Trigonal LaAuZnAs2 from first principles

The starting structure is a calculated one, made by putting other elements into a structure from the Materials Project or the Crystallography Open Database and relaxing it with the learned potential PET-OMat.

Method
Our DFT code relaxed the cell in r2SCAN, with our DFT code's soft PAW datasets, plane waves to 500 eV, Gaussian smearing of 0.1 eV. A copy was also relaxed with PBEsol (our DFT code) and the machine-learned potential PET-OMat-S.

Computing times, on virtual CPUs of a shared AMD EPYC server
Method | k-points | One run
r2SCAN (our DFT code) | 10×10×6 | 70 s on 1 CPU
r2SCAN (VASP) | 10×10×6 | not given
PBEsol (our DFT code) | 10×10×6 | 36 s on 1 CPU
SCAN (VASP) | 10×10×6 | not given
MS1 (VASP) | 10×10×6 | not given
HSEsol (VASP) | 6×6×3 | not given
HSE06 (our DFT code) | 10×10×6 | 2 min on 8 CPUs
PET-OMat-S | n/a | under 1 s on 1 CPU
One run is the wall time to compute the 5-atom cell from scratch, at fixed geometry with those k-points, plus any analysis of its bands, orbitals and charges, which differs between methods.

The density of states is a broadened average over interpolated bands, and can be 20% or more from the value at the Fermi level itself.

Structure
The crystal is trigonal (P3m1). Its primitive cell in JSON:
{"lattice_angstrom": [[4.3444, 0.0, 0.0], [-2.1722, 3.7624, 0.0], [0.0, 0.0, 6.9793]], "species": ["Zn", "As", "As", "La", "Au"], "fractional": [[0.6667, 0.3333, 0.6185], [0.3333, 0.6667, 0.7331], [0.6667, 0.3333, 0.2539], [0.0, 0.0, 0.0], [0.3333, 0.6667, 0.3191]]}

Stability
At 0 K, PBEsol finds no imaginary vibration at the zone centre, though PET-OMat-S finds almost no stiffness against one strain.

Properties
Formation energy (eV/atom): r2SCAN gives −0.819, PBEsol gives −0.687, PET-OMat-S gives −0.693
Volume per atom (Å³): r2SCAN gives 22.82, PBEsol gives 21.96, PET-OMat-S gives 23.24
Density of states at E_F (states/eV per atom): r2SCAN gives 0.05, PBEsol gives 0.07
Highest phonon at Γ (cm⁻¹): PBEsol gives 193, PET-OMat-S gives 184

It has no band gap in r2SCAN.